Relaxed structures: NbCoTe2

Sheets with different numbers of (100) layers were taken from layered NbCoTe2, stacked as in the bulk. Each sheet stands free in vacuum, and its atoms and in-plane lattice relaxed.

NbCoTe2 (P21/c), relaxed in PBE+D3(BJ):
{"group": "P2_1/c", "cell": {"a": 8.051, "b": 6.23, "c": 7.692, "beta": 118.28}, "sites": [["Co", "4e", 0.1221, 0.1453, 0.561], ["Nb", "4e", 0.0023, 0.5026, 0.2954], ["Te", "4e", 0.2341, 0.7425, 0.1206], ["Te", "4e", 0.3336, 0.2497, 0.4164]]}

A sheet of NbCoTe2 (P21/c), 1 layer, relaxed in PBE+D3(BJ):
16
Lattice="7.6421 0 0 0 6.2477 0 0 0 17.7307" pbc="T T F"
Te 1.906 4.685 6.505
Te 5.727 4.687 6.505
Te 3.801 1.528 7.157
Te 7.622 1.596 7.157
Co 7.64 4.029 8.027
Co 3.819 5.342 8.027
Nb 1.568 0.008 8.856
Nb 2.253 3.132 8.875
Nb 5.389 3.115 8.856
Nb 6.074 6.239 8.875
Co 3.823 0.905 9.704
Co 0.002 2.218 9.704
Te 0.02 4.652 10.574
Te 3.841 4.72 10.574
Te 1.915 1.561 11.226
Te 5.736 1.563 11.226

A sheet of NbCoTe2 (P21/c), 2 layers, relaxed in PBE+D3(BJ):
32
Lattice="7.6562 0 0 0 6.2306 0 0 0 24.8204" pbc="T T F"
Te 1.906 4.671 6.499
Te 5.734 4.674 6.499
Te 3.8 1.522 7.13
Te 7.628 1.594 7.13
Co 7.651 4.004 8.018
Co 3.823 5.341 8.018
Nb 1.571 0.03 8.833
Nb 5.4 3.085 8.833
Nb 6.082 0.005 8.859
Nb 2.254 3.111 8.859
Co 3.83 0.917 9.727
Co 0.001 2.198 9.727
Te 0.028 4.628 10.514
Te 3.856 4.717 10.514
Te 1.92 1.557 11.234
Te 5.748 1.558 11.234
Te 1.931 4.674 13.587
Te 5.759 4.672 13.587
Te 7.651 1.513 14.306
Te 3.823 1.602 14.306
Co 3.849 4.033 15.093
Co 0.021 5.313 15.093
Nb 1.596 3.12 15.961
Nb 6.107 3.146 15.988
Nb 2.279 6.2 15.988
Nb 5.424 6.226 15.961
Co 0.027 0.889 16.802
Co 3.855 2.226 16.802
Te 3.879 4.637 17.69
Te 0.051 4.709 17.69
Te 1.944 1.559 18.322
Te 5.772 1.556 18.322
